Bi2Sb2SSe5 (Pm)

Bi2Sb2SSe5 was derived from Bi2Sb2STe5 (Pm; itself made from Bi2Te3 by substitution) by replacing Te by Se.

PBE+D3(BJ): plane-wave DFT (VASP), gave the structure
PBE0@PBE: hybrid DFT (GPAW), at the PBE+D3(BJ) geometry
PET-OMAD-S+D3(BJ): machine-learned potential, relaxed for itself

Computing times, on virtual CPUs of a shared server
Method | k-points | One run
PBE+D3(BJ) (VASP) | 4×6×3 | not given
r2SCAN+D4 (VASP) | 4×6×3 | not given
PBE0@PBE (GPAW) | 2×3×2 | 3.2 min on 2 CPUs
PET-OMAD-S+D3(BJ) | n/a | under 1 s on 1 CPU
One run is the wall time to compute the 10-atom cell from scratch, at fixed geometry with those k-points, plus any analysis of its bands, orbitals and charges, which differs between methods.

Spin-orbit coupling is left out of the properties listed below, though the crystal holds Bi. The formation energy's elemental references include the S8 molecule.

The crystal is monoclinic (Pm). Its primitive cell in POSCAR format:
Bi2Sb2SSe5
1.0
7.0452 0 -0.0054
0 4.0545 0
-2.3692 0 9.3875
S Sb Se Bi
1 2 5 2
Direct
0.7941 0 0.3494
0.0979 0.5 0.802
0.8984 0.5 0.2021
0.001 0 0.0042
0.1988 0 0.6349
0.2816 0.5 0.3754
0.5014 0.5 0.0012
0.7222 0.5 0.6272
0.6005 0 0.7961
0.4042 0 0.2074

Method | Band gap (eV) | Formation energy (eV/atom) | Volume per atom (Å³) | Bulk modulus (GPa)
PBE+D3(BJ) | 0.20 | −0.340 | 26.81 | n/a
PBE0@PBE | 0.83 | n/a | n/a | n/a
PET-OMAD-S+D3(BJ) | n/a | −0.334 | 25.23 | 45

The PBE+D3(BJ) gap is so narrow that the bands may be crossed or inverted.

At 0 K, PET-OMAD-S+D3(BJ) finds no imaginary vibration in a supercell of 80 atoms.